Relaxed structures: Ta2O5

In Ta2O5, every Ta atom was replaced by V or Nb. Each began in the structure of Ta2O5, and the atoms and the lattice relaxed within its symmetry.

Ta2O5 (Pmma), unstable to distortion according to a learned potential, relaxed in r2SCAN (VASP):
{"group": "Pmma", "cell": {"a": 7.345, "b": 3.848, "c": 6.189}, "sites": [["O", "2b", 0, 0.5, 0], ["O", "2e", 0.25, 0, 0.1238], ["O", "2f", 0.25, 0.5, 0.4337], ["O", "4i", 0.064, 0, 0.6871], ["Ta", "2a", 0, 0, 0], ["Ta", "2e", 0.25, 0, 0.4672]]}

Ta2O5 (Pmma), unstable to distortion according to a learned potential, relaxed in PBEsol (VASP):
{"group": "Pmma", "cell": {"a": 7.32, "b": 3.85, "c": 6.175}, "sites": [["O", "2b", 0, 0.5, 0], ["O", "2e", 0.25, 0, 0.1237], ["O", "2f", 0.25, 0.5, 0.4328], ["O", "4i", 0.0634, 0, 0.6866], ["Ta", "2a", 0, 0, 0], ["Ta", "2e", 0.25, 0, 0.4646]]}

V2O5 (Pmma), unstable to distortion according to a learned potential, relaxed in r2SCAN (VASP):
{"group": "Pmma", "cell": {"a": 7.066, "b": 3.503, "c": 6.419}, "sites": [["O", "2b", 0, 0.5, 0], ["O", "2e", 0.25, 0, 0.0654], ["O", "2f", 0.25, 0.5, 0.4433], ["O", "4i", 0.0677, 0, 0.7024], ["V", "2a", 0, 0, 0], ["V", "2e", 0.25, 0, 0.5342]]}

V2O5 (Pmma), unstable to distortion according to a learned potential, relaxed in PBEsol (VASP):
{"group": "Pmma", "cell": {"a": 7.069, "b": 3.502, "c": 6.41}, "sites": [["O", "2b", 0, 0.5, 0], ["O", "2e", 0.25, 0, 0.064], ["O", "2f", 0.25, 0.5, 0.4439], ["O", "4i", 0.0689, 0, 0.7038], ["V", "2a", 0, 0, 0], ["V", "2e", 0.25, 0, 0.5343]]}

Nb2O5 (Pmma), unstable to distortion according to a learned potential, relaxed in r2SCAN (VASP):
{"group": "Pmma", "cell": {"a": 7.365, "b": 3.838, "c": 6.182}, "sites": [["Nb", "2a", 0, 0, 0], ["Nb", "2e", 0.25, 0, 0.4692], ["O", "2b", 0, 0.5, 0], ["O", "2e", 0.25, 0, 0.1233], ["O", "2f", 0.25, 0.5, 0.4313], ["O", "4i", 0.066, 0, 0.6876]]}

Nb2O5 (Pmma), unstable to distortion according to a learned potential, relaxed in PBEsol (VASP):
{"group": "Pmma", "cell": {"a": 7.336, "b": 3.835, "c": 6.157}, "sites": [["Nb", "2a", 0, 0, 0], ["Nb", "2e", 0.25, 0, 0.4664], ["O", "2b", 0, 0.5, 0], ["O", "2e", 0.25, 0, 0.1235], ["O", "2f", 0.25, 0.5, 0.4305], ["O", "4i", 0.0656, 0, 0.6873]]}

V2O5 (Pmma), held on the lattice of Ta2O5, relaxed in r2SCAN (VASP):
{"group": "Pmma", "cell": {"a": 7.345, "b": 3.848, "c": 6.189}, "sites": [["O", "2b", 0, 0.5, 0], ["O", "2e", 0.25, 0, 0.0732], ["O", "2f", 0.25, 0.5, 0.464], ["O", "4i", 0.0741, 0, 0.7008], ["V", "2a", 0, 0, 0], ["V", "2e", 0.25, 0, 0.5249]]}
